Relaxed structures: Zr4IrGa

One point defect at a time was put into Zr4IrGa: Ir vacancy; B interstitial. The perfect cell has 24 atoms. Its lattice was held, and the atoms relaxed.

Zr4IrGa (I422), relaxed in PBEsol:
{"group": "I422", "cell": {"a": 6.618, "c": 5.328}, "sites": [["Ga", "2b", 0, 0, 0.5], ["Ir", "2a", 0, 0, 0], ["Zr", "8j", 0.1595, 0.3405, 0.75]]}

A neutral Ir vacancy in Zr4IrGa (I422), 24-atom cell, relaxed in r2SCAN:
{"group": "I422", "cell": {"a": 9.428, "c": 10.83}, "sites": [["Ga", "4c", 0, 0.5, 0], ["Ga", "4e", 0, 0, 0.254], ["Ir", "2b", 0, 0, 0.5], ["Ir", "4d", 0, 0.5, 0.25], ["Zr", "16k", 0.0879, 0.2508, 0.1254], ["Zr", "16k", 0.0929, 0.2499, 0.6244]]}

A neutral Ir vacancy in Zr4IrGa (I422), 24-atom cell, relaxed in PBEsol:
{"group": "I422", "cell": {"a": 9.359, "c": 10.655}, "sites": [["Ga", "4c", 0, 0.5, 0], ["Ga", "4e", 0, 0, 0.252], ["Ir", "2b", 0, 0, 0.5], ["Ir", "4d", 0, 0.5, 0.25], ["Zr", "16k", 0.0895, 0.2505, 0.1248], ["Zr", "16k", 0.0929, 0.2497, 0.6249]]}

A neutral B interstitial in Zr4IrGa (I422), 24-atom cell, relaxed in r2SCAN:
25
Lattice="0 -6.6663 -5.4151 -6.6663 0 5.4151 0 6.6663 -5.4151" pbc="T T T"
Ga -0.057 0.045 -8.125
Zr -1.38 -2.192 -7.123
Zr -2.318 1.102 -6.769
Ir -0.035 -6.538 -5.387
B -0.035 -2.453 -5.387
Ir -0.035 -0.106 -5.387
Ga -3.337 3.314 -5.356
Zr -2.312 5.694 -4.159
Zr -1.034 -4.286 -4.085
Zr -5.632 -2.261 -4.063
Zr -2.141 -1.188 -4.129
Zr -1.032 2.23 -4.119
Zr -4.416 0.991 -4.011
Ir -3.369 -3.28 -2.679
Ir -3.369 3.034 -2.679
Ga -0.014 0.045 -2.648
Zr -5.703 -4.286 -1.274
Zr -1.105 -2.261 -1.295
Zr -2.321 0.991 -1.347
Zr -4.596 -1.188 -1.229
Zr -5.705 2.23 -1.24
Zr -4.425 5.694 -1.199
Ga -3.4 3.314 -0.003
Zr -4.419 1.102 1.41
Zr -5.358 -2.192 1.765

A neutral B interstitial in Zr4IrGa (I422), 24-atom cell, relaxed in PBEsol:
25
Lattice="0 -6.6179 -5.3276 -6.6179 0 5.3276 0 6.6179 -5.3276" pbc="T T T"
Ga -0.058 0.052 -7.996
Zr -1.369 -2.173 -7.023
Zr -2.302 1.084 -6.654
Ir -0.035 -6.518 -5.3
B -0.035 -2.402 -5.3
Ir -0.035 -0.099 -5.3
Ga -3.319 3.287 -5.273
Zr -2.309 5.65 -4.09
Zr -1.018 -4.245 -4.017
Zr -5.596 -2.249 -3.994
Zr -2.134 -1.179 -4.048
Zr -1.025 2.218 -4.047
Zr -4.377 0.974 -3.949
Ir -3.344 -3.27 -2.636
Ga -0.013 0.053 -2.603
Ir -3.344 3.021 -2.636
Zr -5.67 -4.245 -1.255
Zr -1.092 -2.249 -1.278
Zr -2.311 0.974 -1.322
Zr -4.554 -1.179 -1.224
Zr -5.663 2.218 -1.224
Zr -4.379 5.65 -1.182
Ga -3.369 3.287 0.001
Zr -4.387 1.084 1.382
Zr -5.319 -2.173 1.751
